Relaxed structures: CaSi2

In CaSi2, one Ca atom in 12 was replaced by Sr or Y. All runs used one cell of 36 atoms, in which the atoms and the lattice relaxed.

CaSi2 (C2/m), relaxed in r2SCAN (VASP):
{"group": "C2/m", "cell": {"a": 6.644, "b": 3.836, "c": 5.728, "beta": 112.73}, "sites": [["Ca", "2a", 0, 0, 0], ["Si", "4i", 0.1969, 0, 0.5906]]}

CaSi2 (C2/m), relaxed in PBEsol (VASP):
{"group": "C2/m", "cell": {"a": 6.601, "b": 3.811, "c": 5.67, "beta": 112.8}, "sites": [["Ca", "2a", 0, 0, 0], ["Si", "4i", 0.1977, 0, 0.593]]}

CaSi2 (C2/m), relaxed in LDA (CP2K):
{"group": "C2/m", "cell": {"a": 6.547, "b": 3.781, "c": 5.627, "beta": 112.8}, "sites": [["Ca", "2a", 0, 0, 0], ["Si", "4i", 0.1975, 0, 0.5925]]}

Sr substituting for Ca in CaSi2 (C2/m), 1 in 12, relaxed in r2SCAN (VASP):
{"group": "C2/m", "cell": {"a": 15.361, "b": 11.53, "c": 10.859, "beta": 121.98}, "sites": [["Ca", "2d", 0, 0.5, 0.5], ["Ca", "4g", 0, 0.334, 0], ["Ca", "4h", 0, 0.1671, 0.5], ["Ca", "4i", 0.2492, 0.5, 0.25], ["Ca", "8j", 0.2495, 0.3332, 0.7495], ["Si", "4i", 0.049, 0.5, 0.2545], ["Si", "4i", 0.05, 0, 0.752], ["Si", "4i", 0.2011, 0.5, 0.4961], ["Si", "4i", 0.2034, 0, 0.9947], ["Si", "8j", 0.0494, 0.334, 0.7532], ["Si", "8j", 0.0495, 0.168, 0.2578], ["Si", "8j", 0.1997, 0.3322, 0.9959], ["Si", "8j", 0.2015, 0.1668, 0.4977], ["Sr", "2a", 0, 0, 0]]}

Sr substituting for Ca in CaSi2 (C2/m), 1 in 12, relaxed in PBEsol (VASP):
{"group": "C2/m", "cell": {"a": 15.23, "b": 11.453, "c": 10.748, "beta": 121.82}, "sites": [["Ca", "2d", 0, 0.5, 0.5], ["Ca", "4g", 0, 0.3339, 0], ["Ca", "4h", 0, 0.1672, 0.5], ["Ca", "4i", 0.2491, 0.5, 0.2498], ["Ca", "8j", 0.2496, 0.3334, 0.7496], ["Si", "4i", 0.0492, 0.5, 0.2535], ["Si", "4i", 0.0501, 0, 0.7512], ["Si", "4i", 0.2009, 0.5, 0.497], ["Si", "4i", 0.2032, 0, 0.9956], ["Si", "8j", 0.0496, 0.168, 0.257], ["Si", "8j", 0.0497, 0.3341, 0.7523], ["Si", "8j", 0.1995, 0.3321, 0.9969], ["Si", "8j", 0.2014, 0.1668, 0.4988], ["Sr", "2a", 0, 0, 0]]}

Y substituting for Ca in CaSi2 (C2/m), 1 in 12, relaxed in r2SCAN (VASP):
{"group": "C2/m", "cell": {"a": 15.261, "b": 11.499, "c": 10.745, "beta": 121.65}, "sites": [["Ca", "2d", 0, 0.5, 0.5], ["Ca", "4g", 0, 0.3344, 0], ["Ca", "4h", 0, 0.1674, 0.5], ["Ca", "4i", 0.2497, 0, 0.7496], ["Ca", "8j", 0.2494, 0.3328, 0.7499], ["Si", "4i", 0.0486, 0, 0.7554], ["Si", "4i", 0.0496, 0.5, 0.2535], ["Si", "4i", 0.1987, 0, 0.9974], ["Si", "4i", 0.2005, 0.5, 0.4969], ["Si", "8j", 0.049, 0.1657, 0.2503], ["Si", "8j", 0.0491, 0.333, 0.755], ["Si", "8j", 0.2003, 0.1663, 0.4943], ["Si", "8j", 0.2017, 0.3341, 0.9967], ["Y", "2a", 0, 0, 0]]}

Y substituting for Ca in CaSi2 (C2/m), 1 in 12, relaxed in PBEsol (VASP):
{"group": "C2/m", "cell": {"a": 15.13, "b": 11.419, "c": 10.638, "beta": 121.5}, "sites": [["Ca", "2d", 0, 0.5, 0.5], ["Ca", "4g", 0, 0.3342, 0], ["Ca", "4h", 0, 0.1674, 0.5], ["Ca", "4i", 0.2496, 0, 0.7495], ["Ca", "8j", 0.2496, 0.3329, 0.7501], ["Si", "4i", 0.0488, 0, 0.7546], ["Si", "4i", 0.0498, 0.5, 0.2526], ["Si", "4i", 0.1984, 0, 0.9986], ["Si", "4i", 0.2004, 0.5, 0.4979], ["Si", "8j", 0.0492, 0.1656, 0.249], ["Si", "8j", 0.0493, 0.3329, 0.754], ["Si", "8j", 0.2, 0.1664, 0.4952], ["Si", "8j", 0.2015, 0.3341, 0.9978], ["Y", "2a", 0, 0, 0]]}

Y substituting for Ca in CaSi2 (C2/m), 1 in 12, relaxed in LDA (CP2K):
{"group": "C2/m", "cell": {"a": 15.009, "b": 11.324, "c": 10.556, "beta": 121.53}, "sites": [["Ca", "2d", 0, 0.5, 0.5], ["Ca", "4g", 0, 0.3339, 0], ["Ca", "4h", 0, 0.1674, 0.5], ["Ca", "4i", 0.2497, 0, 0.7496], ["Ca", "8j", 0.2499, 0.3331, 0.7504], ["Si", "4i", 0.0487, 0, 0.7547], ["Si", "4i", 0.0497, 0.5, 0.2527], ["Si", "4i", 0.1985, 0, 0.9984], ["Si", "4i", 0.2004, 0.5, 0.4977], ["Si", "8j", 0.0492, 0.1657, 0.2492], ["Si", "8j", 0.0493, 0.333, 0.7542], ["Si", "8j", 0.2001, 0.1664, 0.4952], ["Si", "8j", 0.2015, 0.3341, 0.9976], ["Y", "2a", 0, 0, 0]]}
